Relaxed structures: Mn3FeSi4

In Mn3FeSi4, every Mn atom was replaced by Ti, Cu or Re. Each began in the structure of Mn3FeSi4, and the atoms and the lattice relaxed within its symmetry.

Ti3FeSi4 (R3), held on the lattice of Mn3FeSi4, relaxed in PBE (VASP):
{"group": "R3", "cell": {"a": 6.37, "c": 7.766}, "sites": [["Fe", "3a", 0, 0, 0.3643], ["Si", "3a", 0, 0, 0.6414], ["Si", "9b", 0.0416, 0.252, 0.1239], ["Ti", "9b", 0.1095, 0.7046, 0.5408]]}
